Relaxed structures: MgCuSi

One point defect at a time was put into MgCuSi: Mg vacancy; Mg-on-Si antisite (next to 3 Cu and 6 Mg). The perfect cell has 27 atoms. Its lattice was held, and the atoms relaxed.

A neutral Mg-on-Si antisite (next to 3 Cu and 6 Mg) in MgCuSi (P31m), 27-atom cell, relaxed in r2SCAN (VASP):
{"group": "R3", "cell": {"a": 10.817, "c": 12.047}, "sites": [["Cu", "9b", 0.1473, 0.3947, 0.0017], ["Cu", "9b", 0.156, 0.4125, 0.3359], ["Cu", "9b", 0.1669, 0.4093, 0.6631], ["Mg", "3a", 0, 0, 0.3342], ["Mg", "9b", 0.0422, 0.8535, 0.8319], ["Mg", "9b", 0.0424, 0.8494, 0.1565], ["Mg", "9b", 0.0485, 0.8519, 0.511], ["Si", "3a", 0, 0, 0.6662], ["Si", "3a", 0, 0, 0.9987], ["Si", "9b", 0.0038, 0.6801, 0.3332], ["Si", "9b", 0.0047, 0.3358, 0.8337]]}

A neutral Mg-on-Si antisite (next to 3 Cu and 6 Mg) in MgCuSi (P31m), 27-atom cell, relaxed in PBEsol (VASP):
{"group": "R3", "cell": {"a": 10.779, "c": 12.059}, "sites": [["Cu", "9b", 0.1474, 0.3941, 0.6683], ["Cu", "9b", 0.1557, 0.4127, 0.0026], ["Cu", "9b", 0.1663, 0.4085, 0.3295], ["Mg", "3a", 0, 0, 0.0006], ["Mg", "9b", 0.0409, 0.849, 0.8237], ["Mg", "9b", 0.0421, 0.8536, 0.4989], ["Mg", "9b", 0.0473, 0.852, 0.1768], ["Si", "3a", 0, 0, 0.3334], ["Si", "3a", 0, 0, 0.6651], ["Si", "9b", 0.0042, 0.6794, 0], ["Si", "9b", 0.0047, 0.3364, 0.5004]]}
